Relaxed structures: Pd2CuSn

In Pd2CuSn at 4 GPa, every Pd atom was replaced by Ni, Ag, In or Au. Each began in the structure of Pd2CuSn, and the atoms and the lattice relaxed at 4 GPa within its symmetry.

Pd2CuSn (Fm-3m), at 4 GPa, relaxed in optB88-vdW (VASP):
{"group": "Fm-3m", "cell": {"a": 6.27}, "sites": [["Cu", "4b", 0, 0, 0.5], ["Pd", "8c", 0.25, 0.25, 0.25], ["Sn", "4a", 0, 0, 0]]}

Pd2CuSn (Fm-3m), at 4 GPa, relaxed in OFR2 (VASP):
{"group": "Fm-3m", "cell": {"a": 6.191}, "sites": [["Cu", "4b", 0, 0, 0.5], ["Pd", "8c", 0.25, 0.25, 0.25], ["Sn", "4a", 0, 0, 0]]}

Pd2CuSn (Fm-3m), at 4 GPa, relaxed in rSCAN (VASP):
{"group": "Fm-3m", "cell": {"a": 6.221}, "sites": [["Cu", "4b", 0, 0, 0.5], ["Pd", "8c", 0.25, 0.25, 0.25], ["Sn", "4a", 0, 0, 0]]}

Pd2CuSn (Fm-3m), at 4 GPa, relaxed in HSE06 (our DFT code):
{"group": "Fm-3m", "cell": {"a": 6.224}, "sites": [["Cu", "4b", 0, 0, 0.5], ["Pd", "8c", 0.25, 0.25, 0.25], ["Sn", "4a", 0, 0, 0]]}

Ni2CuSn (Fm-3m), at 4 GPa, relaxed in r2SCAN (our DFT code):
{"group": "Fm-3m", "cell": {"a": 5.872}, "sites": [["Cu", "4b", 0, 0, 0.5], ["Ni", "8c", 0.25, 0.25, 0.25], ["Sn", "4a", 0, 0, 0]]}

Ni2CuSn (Fm-3m), at 4 GPa, relaxed in PBEsol (GPAW):
{"group": "Fm-3m", "cell": {"a": 5.855}, "sites": [["Cu", "4b", 0, 0, 0.5], ["Ni", "8c", 0.25, 0.25, 0.25], ["Sn", "4a", 0, 0, 0]]}

Ni2CuSn (Fm-3m), at 4 GPa, relaxed in optB88-vdW (VASP):
{"group": "Fm-3m", "cell": {"a": 5.936}, "sites": [["Cu", "4b", 0, 0, 0.5], ["Ni", "8c", 0.25, 0.25, 0.25], ["Sn", "4a", 0, 0, 0]]}

Ni2CuSn (Fm-3m), at 4 GPa, relaxed in OFR2 (VASP):
{"group": "Fm-3m", "cell": {"a": 5.855}, "sites": [["Cu", "4b", 0, 0, 0.5], ["Ni", "8c", 0.25, 0.25, 0.25], ["Sn", "4a", 0, 0, 0]]}

Ni2CuSn (Fm-3m), at 4 GPa, relaxed in rSCAN (VASP):
{"group": "Fm-3m", "cell": {"a": 5.874}, "sites": [["Cu", "4b", 0, 0, 0.5], ["Ni", "8c", 0.25, 0.25, 0.25], ["Sn", "4a", 0, 0, 0]]}

Ni2CuSn (Fm-3m), at 4 GPa, relaxed in HSE06 (our DFT code):
{"group": "Fm-3m", "cell": {"a": 5.879}, "sites": [["Cu", "4b", 0, 0, 0.5], ["Ni", "8c", 0.25, 0.25, 0.25], ["Sn", "4a", 0, 0, 0]]}

Ag2CuSn (Fm-3m), at 4 GPa, relaxed in r2SCAN (our DFT code):
{"group": "Fm-3m", "cell": {"a": 6.454}, "sites": [["Ag", "8c", 0.25, 0.25, 0.25], ["Cu", "4b", 0, 0, 0.5], ["Sn", "4a", 0, 0, 0]]}

Ag2CuSn (Fm-3m), at 4 GPa, relaxed in PBEsol (GPAW):
{"group": "Fm-3m", "cell": {"a": 6.402}, "sites": [["Ag", "8c", 0.25, 0.25, 0.25], ["Cu", "4b", 0, 0, 0.5], ["Sn", "4a", 0, 0, 0]]}

Ag2CuSn (Fm-3m), at 4 GPa, relaxed in optB88-vdW (VASP):
{"group": "Fm-3m", "cell": {"a": 6.515}, "sites": [["Ag", "8c", 0.25, 0.25, 0.25], ["Cu", "4b", 0, 0, 0.5], ["Sn", "4a", 0, 0, 0]]}

Ag2CuSn (Fm-3m), at 4 GPa, relaxed in OFR2 (VASP):
{"group": "Fm-3m", "cell": {"a": 6.41}, "sites": [["Ag", "8c", 0.25, 0.25, 0.25], ["Cu", "4b", 0, 0, 0.5], ["Sn", "4a", 0, 0, 0]]}

Ag2CuSn (Fm-3m), at 4 GPa, relaxed in rSCAN (VASP):
{"group": "Fm-3m", "cell": {"a": 6.452}, "sites": [["Ag", "8c", 0.25, 0.25, 0.25], ["Cu", "4b", 0, 0, 0.5], ["Sn", "4a", 0, 0, 0]]}

Ag2CuSn (Fm-3m), at 4 GPa, relaxed in HSE06 (our DFT code):
{"group": "Fm-3m", "cell": {"a": 6.485}, "sites": [["Ag", "8c", 0.25, 0.25, 0.25], ["Cu", "4b", 0, 0, 0.5], ["Sn", "4a", 0, 0, 0]]}

In2CuSn (Fm-3m), at 4 GPa, relaxed in r2SCAN (our DFT code):
{"group": "Fm-3m", "cell": {"a": 6.996}, "sites": [["Cu", "4b", 0, 0, 0.5], ["In", "8c", 0.25, 0.25, 0.25], ["Sn", "4a", 0, 0, 0]]}

In2CuSn (Fm-3m), at 4 GPa, relaxed in PBEsol (GPAW):
{"group": "Fm-3m", "cell": {"a": 6.932}, "sites": [["Cu", "4b", 0, 0, 0.5], ["In", "8c", 0.25, 0.25, 0.25], ["Sn", "4a", 0, 0, 0]]}

In2CuSn (Fm-3m), at 4 GPa, relaxed in optB88-vdW (VASP):
{"group": "Fm-3m", "cell": {"a": 7.073}, "sites": [["Cu", "4b", 0, 0, 0.5], ["In", "8c", 0.25, 0.25, 0.25], ["Sn", "4a", 0, 0, 0]]}

In2CuSn (Fm-3m), at 4 GPa, relaxed in OFR2 (VASP):
{"group": "Fm-3m", "cell": {"a": 6.952}, "sites": [["Cu", "4b", 0, 0, 0.5], ["In", "8c", 0.25, 0.25, 0.25], ["Sn", "4a", 0, 0, 0]]}

In2CuSn (Fm-3m), at 4 GPa, relaxed in rSCAN (VASP):
{"group": "Fm-3m", "cell": {"a": 6.999}, "sites": [["Cu", "4b", 0, 0, 0.5], ["In", "8c", 0.25, 0.25, 0.25], ["Sn", "4a", 0, 0, 0]]}

In2CuSn (Fm-3m), at 4 GPa, relaxed in HSE06 (our DFT code):
{"group": "Fm-3m", "cell": {"a": 7.039}, "sites": [["Cu", "4b", 0, 0, 0.5], ["In", "8c", 0.25, 0.25, 0.25], ["Sn", "4a", 0, 0, 0]]}

Au2CuSn (Fm-3m), at 4 GPa, relaxed in optB88-vdW (VASP):
{"group": "Fm-3m", "cell": {"a": 6.575}, "sites": [["Au", "8c", 0.25, 0.25, 0.25], ["Cu", "4b", 0, 0, 0.5], ["Sn", "4a", 0, 0, 0]]}

Au2CuSn (Fm-3m), at 4 GPa, relaxed in OFR2 (VASP):
{"group": "Fm-3m", "cell": {"a": 6.461}, "sites": [["Au", "8c", 0.25, 0.25, 0.25], ["Cu", "4b", 0, 0, 0.5], ["Sn", "4a", 0, 0, 0]]}

Au2CuSn (Fm-3m), at 4 GPa, relaxed in rSCAN (VASP):
{"group": "Fm-3m", "cell": {"a": 6.496}, "sites": [["Au", "8c", 0.25, 0.25, 0.25], ["Cu", "4b", 0, 0, 0.5], ["Sn", "4a", 0, 0, 0]]}

Au2CuSn (Fm-3m), at 4 GPa, relaxed in HSE06 (our DFT code):
{"group": "Fm-3m", "cell": {"a": 6.501}, "sites": [["Au", "8c", 0.25, 0.25, 0.25], ["Cu", "4b", 0, 0, 0.5], ["Sn", "4a", 0, 0, 0]]}
